Relaxed structures: ZrN

The amount of Ru in ZrN was varied, by putting it in place of one Zr atom in cells of 54, 32 and 16 atoms. In each cell the atoms and the lattice relaxed.

Ru substituting for Zr in ZrN (Fm-3m), 3.7% Ru, relaxed in r2SCAN (our DFT code):
{"group": "Fm-3m", "cell": {"a": 13.731}, "sites": [["N", "4b", 0, 0, 0.5], ["N", "24e", 0, 0, 0.1653], ["N", "32f", 0.1662, 0.1662, 0.1662], ["N", "48i", 0, 0.1671, 0.3329], ["Ru", "4a", 0, 0, 0], ["Zr", "24e", 0, 0, 0.3366], ["Zr", "32f", 0.1671, 0.1671, 0.3329], ["Zr", "48h", 0, 0.1655, 0.1655]]}

Ru substituting for Zr in ZrN (Fm-3m), 3.7% Ru, relaxed in PBEsol (our DFT code):
{"group": "Fm-3m", "cell": {"a": 13.627}, "sites": [["N", "4b", 0, 0, 0.5], ["N", "24e", 0, 0, 0.1645], ["N", "32f", 0.1662, 0.1662, 0.1662], ["N", "48i", 0, 0.1669, 0.3331], ["Ru", "4a", 0, 0, 0], ["Zr", "24e", 0, 0, 0.3358], ["Zr", "32f", 0.1672, 0.1672, 0.3328], ["Zr", "48h", 0, 0.1657, 0.1657]]}

Ru substituting for Zr in ZrN (Fm-3m), 3.7% Ru, relaxed in HSE06 (our DFT code):
{"group": "Fm-3m", "cell": {"a": 13.659}, "sites": [["N", "4b", 0, 0, 0.5], ["N", "24e", 0, 0, 0.1652], ["N", "32f", 0.1663, 0.1663, 0.1663], ["N", "48i", 0, 0.1671, 0.3329], ["Ru", "4a", 0, 0, 0], ["Zr", "24e", 0, 0, 0.337], ["Zr", "32f", 0.1672, 0.1672, 0.3328], ["Zr", "48h", 0, 0.1654, 0.1654]]}

Ru substituting for Zr in ZrN (Fm-3m), 6.25% Ru, relaxed in r2SCAN (our DFT code):
{"group": "Im-3m", "cell": {"a": 9.14}, "sites": [["N", "8c", 0.25, 0.25, 0.25], ["N", "12d", 0, 0.25, 0.5], ["N", "12e", 0, 0, 0.2481], ["Ru", "2a", 0, 0, 0], ["Zr", "6b", 0, 0, 0.5], ["Zr", "24h", 0, 0.2507, 0.2507]]}

Ru substituting for Zr in ZrN (Fm-3m), 6.25% Ru, relaxed in PBEsol (our DFT code):
{"group": "Im-3m", "cell": {"a": 9.07}, "sites": [["N", "8c", 0.25, 0.25, 0.25], ["N", "12d", 0, 0.25, 0.5], ["N", "12e", 0, 0, 0.247], ["Ru", "2a", 0, 0, 0], ["Zr", "6b", 0, 0, 0.5], ["Zr", "24h", 0, 0.2507, 0.2507]]}

Ru substituting for Zr in ZrN (Fm-3m), 6.25% Ru, relaxed in HSE06 (our DFT code):
{"group": "Im-3m", "cell": {"a": 9.093}, "sites": [["N", "8c", 0.25, 0.25, 0.25], ["N", "12d", 0, 0.25, 0.5], ["N", "12e", 0, 0, 0.2482], ["Ru", "2a", 0, 0, 0], ["Zr", "6b", 0, 0, 0.5], ["Zr", "24h", 0, 0.251, 0.251]]}

Ru substituting for Zr in ZrN (Fm-3m), 12.5% Ru, relaxed in r2SCAN (our DFT code):
{"group": "R3m", "cell": {"a": 6.477, "c": 16.07}, "sites": [["N", "3a", 0, 0, 0.2519], ["N", "3a", 0, 0, 0.7507], ["N", "9b", 0.0196, 0.5098, 0.252], ["N", "9b", 0.173, 0.346, 0.0931], ["Ru", "3a", 0, 0, 0.9585], ["Zr", "3a", 0, 0, 0.5044], ["Zr", "9b", 0.0025, 0.5012, 0.0029], ["Zr", "9b", 0.1668, 0.3335, 0.8367]]}

Ru substituting for Zr in ZrN (Fm-3m), 12.5% Ru, relaxed in PBEsol (our DFT code):
{"group": "R3m", "cell": {"a": 6.42, "c": 15.905}, "sites": [["N", "3a", 0, 0, 0.2501], ["N", "3a", 0, 0, 0.7498], ["N", "9b", 0.0106, 0.5053, 0.2435], ["N", "9b", 0.174, 0.348, 0.0837], ["Ru", "3a", 0, 0, 0.038], ["Zr", "3a", 0, 0, 0.4973], ["Zr", "9b", 0.0003, 0.5002, 0.4989], ["Zr", "9b", 0.1678, 0.3355, 0.3323]]}

Ru substituting for Zr in ZrN (Fm-3m), 12.5% Ru, relaxed in LDA (Quantum ESPRESSO):
{"group": "R3m", "cell": {"a": 6.381, "c": 15.787}, "sites": [["N", "3a", 0, 0, 0.2521], ["N", "3a", 0, 0, 0.7519], ["N", "9b", 0.0138, 0.5069, 0.2514], ["N", "9b", 0.1718, 0.3435, 0.0914], ["Ru", "3a", 0, 0, 0.9654], ["Zr", "3a", 0, 0, 0.5045], ["Zr", "9b", 0.002, 0.501, 0.0029], ["Zr", "9b", 0.1668, 0.3337, 0.8363]]}

Ru substituting for Zr in ZrN (Fm-3m), 12.5% Ru, relaxed in HSE06 (our DFT code):
{"group": "R3m", "cell": {"a": 6.441, "c": 16.017}, "sites": [["N", "3a", 0, 0, 0.2515], ["N", "3a", 0, 0, 0.7505], ["N", "9b", 0.0191, 0.5096, 0.2518], ["N", "9b", 0.173, 0.346, 0.0938], ["Ru", "3a", 0, 0, 0.9578], ["Zr", "3a", 0, 0, 0.5045], ["Zr", "9b", 0.0029, 0.5014, 0.0026], ["Zr", "9b", 0.1668, 0.3337, 0.837]]}
